Computed properties of LaTiNS2 (I212121)

LaTiNS2 was derived from LaTiNO2 (Imma) by relaxing it anew from a structure of space group I212121, then replacing O by S.

Quantum ESPRESSO relaxed the cell in PBEsol, with GBRV 1.5 ultrasoft PBEsol pseudopotentials, cutoffs of 40 Ry for the orbitals and 320 Ry for the density, and Gaussian smearing of 0.1 eV. That geometry also served for vdW-DF-cx+U (VASP; U = 3 eV on Ti d). A copy was also relaxed with the machine-learned potential MACE-MPA-0.

Computing times, on virtual CPUs of a shared server
Method | k-points | One run
PBEsol (Quantum ESPRESSO) | 8×8×8 | 3.6 min on 8 CPUs
vdW-DF-cx+U (VASP) | 8×8×8 | not given
MACE-MPA-0 | n/a | under 1 s on 1 CPU
One run is the wall time to compute the 10-atom cell from scratch, at fixed geometry with those k-points, plus any analysis of its bands, orbitals and charges, which differs between methods.

The formation energy's elemental references include the S8 molecule.

Property | Method and value
Band gap (eV) | PBEsol gives 0.00, vdW-DF-cx+U gives 0.29
Formation energy (eV/atom) | PBEsol gives −1.701, MACE-MPA-0 gives −1.622
Volume per atom (Å³) | PBEsol gives 17.48, MACE-MPA-0 gives 18.18

It has no band gap in PBEsol.

At 0 K, MACE-MPA-0 finds a vibration that is very soft or unstable.

The crystal is orthorhombic (I212121). Its primitive cell in JSON:
{"lattice_angstrom": [[-3.0815, 3.0431, 4.6607], [3.0815, -3.0431, 4.6607], [3.0815, 3.0431, -4.6607]], "species": ["N", "N", "S", "S", "S", "S", "Ti", "Ti", "La", "La"], "fractional": [[0.9504, 0.7004, 0.25], [0.5496, 0.7996, 0.75], [0.4173, 0.75, 0.1673], [0.0827, 0.25, 0.3327], [0.9621, 0.2121, 0.75], [0.5379, 0.2879, 0.25], [0.25, 0.5713, 0.3213], [0.75, 0.9287, 0.1787], [0.9518, 0.75, 0.7018], [0.5482, 0.25, 0.7982]]}